Relaxed structures: BiTaTe4

A uniaxial stress strained BiTaTe4 along [11-20]. Positive strain is tensile. Indices refer to the conventional cell of the ordered crystal (P-6m2). The atoms and the rest of the lattice relaxed, so that the only stress is the imposed one.

BiTaTe4 (P-6m2), relaxed in rev-vdW-DF2 (VASP):
{"group": "P-6m2", "cell": {"a": 3.76, "c": 14.7}, "sites": [["Bi", "1c", "1/3", "2/3", 0], ["Ta", "1b", 0, 0, 0.5], ["Te", "2g", 0, 0, 0.1539], ["Te", "2h", "1/3", "2/3", 0.3773]]}

BiTaTe4 (P-6m2), -0.75% uniaxial strain along [11-20], relaxed in rev-vdW-DF2 (VASP):
{"group": "Amm2", "cell": {"a": 14.721, "b": 3.732, "c": 6.527}, "sites": [["Bi", "2a", 0, 0, 0.3335], ["Ta", "2b", 0.5, 0, 0.6673], ["Te", "4c", 0.1542, 0, 0.6648], ["Te", "4c", 0.3772, 0, 0.3347]]}

BiTaTe4 (P-6m2), -1.5% uniaxial strain along [11-20], relaxed in rev-vdW-DF2 (VASP):
{"group": "Amm2", "cell": {"a": 14.737, "b": 3.704, "c": 6.546}, "sites": [["Bi", "2a", 0, 0, 0.3346], ["Ta", "2b", 0.5, 0, 0.6678], ["Te", "4c", 0.1549, 0, 0.6628], ["Te", "4c", 0.3771, 0, 0.336]]}

BiTaTe4 (P-6m2), -2.25% uniaxial strain along [11-20], relaxed in rev-vdW-DF2 (VASP):
{"group": "Amm2", "cell": {"a": 14.761, "b": 3.675, "c": 6.56}, "sites": [["Bi", "2a", 0, 0, 0.3366], ["Ta", "2b", 0.5, 0, 0.6675], ["Te", "4c", 0.1555, 0, 0.6615], ["Te", "4c", 0.3771, 0, 0.3364]]}

BiTaTe4 (P-6m2), -2.25% uniaxial strain along [11-20], other dimensions held, relaxed in rev-vdW-DF2 (VASP):
{"group": "Amm2", "cell": {"a": 14.7, "b": 3.675, "c": 6.513}, "sites": [["Bi", "2a", 0, 0, 0.3361], ["Ta", "2b", 0.5, 0, 0.6672], ["Te", "4c", 0.1567, 0, 0.6627], ["Te", "4c", 0.3763, 0, 0.3356]]}
